Computed properties of Ga2BAs2Sb (I-4m2)

Ga2BAs2Sb was derived from Ga2AlAs2Sb (I-4m2; itself made from GaAs by substitution) by replacing Al by B.

We optimised the atoms and lattice with plane-wave r2SCAN in VASP, keeping the symmetry. For comparison we relaxed it with PBEsol (VASP) and the machine-learned potential MACE-MPA-0.

Computing times, on virtual CPUs of a shared server
Method | k-points | One run
r2SCAN (VASP) | 9×9×9 | not given
r2SCAN (GPAW) | 9×9×9 | 10 min on 8 CPUs
PBEsol (VASP) | 9×9×9 | not given
rSCAN (VASP) | 9×9×9 | not given
MACE-MPA-0 | n/a | under 1 s on 1 CPU
One run is the wall time to compute the 6-atom cell from scratch, at fixed geometry with those k-points, plus any analysis of its bands, orbitals and charges, which differs between methods.

The density of states is a broadened average over interpolated bands, and can be 20% or more from the value at the Fermi level itself. The hardness isn't simulated, but is estimated as 0.151 times the shear modulus, by Teter's empirical rule. In tests on known covalent crystals, that was typically within 20% of the measured hardness, and at times 50% off. It leaves out the hardening of real samples by alloying, dopants and other defects.

Band gap (eV): r2SCAN gives 0.22, PBEsol gives 0.00
Formation energy (eV/atom): r2SCAN gives −0.008, PBEsol gives 0.085, MACE-MPA-0 gives 0.020
Volume per atom (Å³): r2SCAN gives 21.35, PBEsol gives 21.13, MACE-MPA-0 gives 21.58
Bulk modulus (GPa): PBEsol gives 76, MACE-MPA-0 gives 64
Vickers hardness estimate (GPa): PBEsol gives 6.4, MACE-MPA-0 gives 3.9
Density of states at E_F (states/eV per atom): PBEsol gives 0.06
Shear modulus (GPa): PBEsol gives 42, MACE-MPA-0 gives 26
Debye temperature from elasticity (K): PBEsol gives 331, MACE-MPA-0 gives 261

At 0 K, PBEsol finds no imaginary vibration at the zone centre.

The crystal is tetragonal (I-4m2). Its primitive cell in POSCAR format:
Ga2BAs2Sb
1.0
0 -3.8853 0
-3.8853 0 0
1.9426 -1.9426 -8.4863
B Ga As Sb
1 2 2 1
Direct
0.5 0.5 0
0.8483 0.1517 0.3034
0.1517 0.8483 0.6966
0.0657 0.4343 0.8686
0.4343 0.0657 0.1314
0.75 0.75 0.5